Relaxed structures: CaIn2PbCl6

In CaIn2PbCl6, every Pb atom was replaced by Ge, Sr, Cd or Ba. Each began in the structure of CaIn2PbCl6, and the atoms and the lattice relaxed within its symmetry.

CaIn2PbCl6 (R3), relaxed in HSE06 (VASP):
{"group": "R3", "cell": {"a": 7.69, "c": 19.248}, "sites": [["Ca", "3a", 0, 0, 0.9994], ["Cl", "9b", 0.0106, 0.5869, 0.2618], ["Cl", "9b", 0.0306, 0.4272, 0.7585], ["In", "3a", 0, 0, 0.2127], ["In", "3a", 0, 0, 0.7138], ["Pb", "3a", 0, 0, 0.4987]]}

CaIn2PbCl6 (R3), relaxed in PBEsol (VASP):
{"group": "R3", "cell": {"a": 7.573, "c": 18.654}, "sites": [["Ca", "3a", 0, 0, 0.9982], ["Cl", "9b", 0.0127, 0.5965, 0.2616], ["Cl", "9b", 0.0353, 0.4195, 0.7591], ["In", "3a", 0, 0, 0.2142], ["In", "3a", 0, 0, 0.7138], ["Pb", "3a", 0, 0, 0.497]]}

CaIn2PbCl6 (R3), relaxed in AM05 (SIESTA):
{"group": "R3", "cell": {"a": 7.639, "c": 19.063}, "sites": [["Ca", "3a", 0, 0, 0.9983], ["Cl", "9b", 0.0125, 0.5964, 0.2621], ["Cl", "9b", 0.0352, 0.4209, 0.7588], ["In", "3a", 0, 0, 0.214], ["In", "3a", 0, 0, 0.7133], ["Pb", "3a", 0, 0, 0.4971]]}

CaIn2GeCl6 (R3), relaxed in PBEsol (VASP):
{"group": "R3", "cell": {"a": 7.379, "c": 17.983}, "sites": [["Ca", "3a", 0, 0, 0.0016], ["Cl", "9b", 0.0943, 0.3455, 0.5748], ["Cl", "9b", 0.1001, 0.747, 0.0769], ["Ge", "3a", 0, 0, 0.5], ["In", "3a", 0, 0, 0.2788], ["In", "3a", 0, 0, 0.7793]]}

CaIn2GeCl6 (R3), relaxed in r2SCAN (VASP):
{"group": "R3", "cell": {"a": 7.474, "c": 18.111}, "sites": [["Ca", "3a", 0, 0, 0.0019], ["Cl", "9b", 0.0997, 0.3454, 0.5753], ["Cl", "9b", 0.1059, 0.7536, 0.0777], ["Ge", "3a", 0, 0, 0.4999], ["In", "3a", 0, 0, 0.2761], ["In", "3a", 0, 0, 0.7775]]}

CaIn2GeCl6 (R3), relaxed in AM05 (SIESTA):
{"group": "R3", "cell": {"a": 7.454, "c": 18.285}, "sites": [["Ca", "3a", 0, 0, 0.002], ["Cl", "9b", 0.0965, 0.3465, 0.5749], ["Cl", "9b", 0.1007, 0.7479, 0.0766], ["Ge", "3a", 0, 0, 0.5007], ["In", "3a", 0, 0, 0.279], ["In", "3a", 0, 0, 0.7785]]}

CaIn2SrCl6 (R3), relaxed in PBEsol (VASP):
{"group": "R3", "cell": {"a": 7.563, "c": 18.715}, "sites": [["Ca", "3a", 0, 0, 0.9986], ["Cl", "9b", 0.0121, 0.597, 0.262], ["Cl", "9b", 0.0328, 0.4206, 0.7591], ["In", "3a", 0, 0, 0.2135], ["In", "3a", 0, 0, 0.7132], ["Sr", "3a", 0, 0, 0.497]]}

CaIn2SrCl6 (R3), relaxed in r2SCAN (VASP):
{"group": "R3", "cell": {"a": 7.681, "c": 18.789}, "sites": [["Ca", "3a", 0, 0, 0.0019], ["Cl", "9b", 0.089, 0.7438, 0.0718], ["Cl", "9b", 0.0939, 0.3659, 0.5746], ["In", "3a", 0, 0, 0.2847], ["In", "3a", 0, 0, 0.7853], ["Sr", "3a", 0, 0, 0.5036]]}

CaIn2SrCl6 (R3), relaxed in AM05 (SIESTA):
{"group": "R3", "cell": {"a": 7.626, "c": 19.077}, "sites": [["Ca", "3a", 0, 0, 0.0014], ["Cl", "9b", 0.0837, 0.7377, 0.0711], ["Cl", "9b", 0.0891, 0.3663, 0.5745], ["In", "3a", 0, 0, 0.2866], ["In", "3a", 0, 0, 0.7865], ["Sr", "3a", 0, 0, 0.5032]]}

CaIn2CdCl6 (R3), relaxed in r2SCAN (VASP):
{"group": "R3", "cell": {"a": 7.439, "c": 18.05}, "sites": [["Ca", "3a", 0, 0, 0.0018], ["Cd", "3a", 0, 0, 0.5022], ["Cl", "9b", 0.1007, 0.3391, 0.5757], ["Cl", "9b", 0.1049, 0.7526, 0.0774], ["In", "3a", 0, 0, 0.2772], ["In", "3a", 0, 0, 0.7742]]}

CaIn2CdCl6 (R3), relaxed in AM05 (SIESTA):
{"group": "R3", "cell": {"a": 7.425, "c": 18.026}, "sites": [["Ca", "3a", 0, 0, 0.0035], ["Cd", "3a", 0, 0, 0.5038], ["Cl", "9b", 0.0971, 0.3423, 0.5749], ["Cl", "9b", 0.1011, 0.7461, 0.0769], ["In", "3a", 0, 0, 0.2774], ["In", "3a", 0, 0, 0.7745]]}

CaIn2BaCl6 (R3), relaxed in PBEsol (VASP):
{"group": "R3", "cell": {"a": 7.698, "c": 19.02}, "sites": [["Ba", "3a", 0, 0, 0.4937], ["Ca", "3a", 0, 0, 0.9988], ["Cl", "9b", 0.0062, 0.6025, 0.2643], ["Cl", "9b", 0.0283, 0.2826, 0.0933], ["In", "3a", 0, 0, 0.2112], ["In", "3a", 0, 0, 0.7089]]}

CaIn2BaCl6 (R3), relaxed in r2SCAN (VASP):
{"group": "R3", "cell": {"a": 7.857, "c": 18.906}, "sites": [["Ba", "3a", 0, 0, 0.5088], ["Ca", "3a", 0, 0, 0.0025], ["Cl", "9b", 0.0784, 0.7388, 0.0699], ["Cl", "9b", 0.0851, 0.3869, 0.5729], ["In", "3a", 0, 0, 0.2881], ["In", "3a", 0, 0, 0.7871]]}

CaIn2BaCl6 (R3), relaxed in AM05 (SIESTA):
{"group": "R3", "cell": {"a": 7.757, "c": 19.461}, "sites": [["Ba", "3a", 0, 0, 0.5061], ["Ca", "3a", 0, 0, 0.0009], ["Cl", "9b", 0.0711, 0.7312, 0.0684], ["Cl", "9b", 0.0804, 0.3839, 0.574], ["In", "3a", 0, 0, 0.2911], ["In", "3a", 0, 0, 0.7892]]}

CaIn2BaCl6 (R3), held on the lattice of CaIn2PbCl6, relaxed in HSE06 (VASP):
{"group": "R3", "cell": {"a": 7.694, "c": 19.219}, "sites": [["Ba", "3a", 0, 0, 0.5056], ["Ca", "3a", 0, 0, 0.0011], ["Cl", "9b", 0.0689, 0.733, 0.0703], ["Cl", "9b", 0.0796, 0.3803, 0.5748], ["In", "3a", 0, 0, 0.2874], ["In", "3a", 0, 0, 0.7853]]}

CaIn2BaCl6 (R3), held on the lattice of CaIn2PbCl6, relaxed in PBEsol (VASP):
{"group": "R3", "cell": {"a": 7.574, "c": 18.653}, "sites": [["Ba", "3a", 0, 0, 0.4904], ["Ca", "3a", 0, 0, 0.9982], ["Cl", "9b", 0.0049, 0.6045, 0.2623], ["Cl", "9b", 0.0184, 0.2777, 0.0945], ["In", "3a", 0, 0, 0.2166], ["In", "3a", 0, 0, 0.7097]]}

CaIn2BaCl6 (R3), held on the lattice of CaIn2PbCl6, relaxed in r2SCAN (VASP):
{"group": "R3", "cell": {"a": 7.705, "c": 18.617}, "sites": [["Ba", "3a", 0, 0, 0.5117], ["Ca", "3a", 0, 0, 0.003], ["Cl", "9b", 0.072, 0.7343, 0.0721], ["Cl", "9b", 0.0784, 0.391, 0.5719], ["In", "3a", 0, 0, 0.2867], ["In", "3a", 0, 0, 0.7811]]}

CaIn2BaCl6 (R3), held on the lattice of CaIn2PbCl6, relaxed in AM05 (SIESTA):
{"group": "R3", "cell": {"a": 7.638, "c": 19.076}, "sites": [["Ba", "3a", 0, 0, 0.5089], ["Ca", "3a", 0, 0, 0.0019], ["Cl", "9b", 0.0678, 0.7285, 0.0699], ["Cl", "9b", 0.0764, 0.3877, 0.5732], ["In", "3a", 0, 0, 0.2898], ["In", "3a", 0, 0, 0.7845]]}
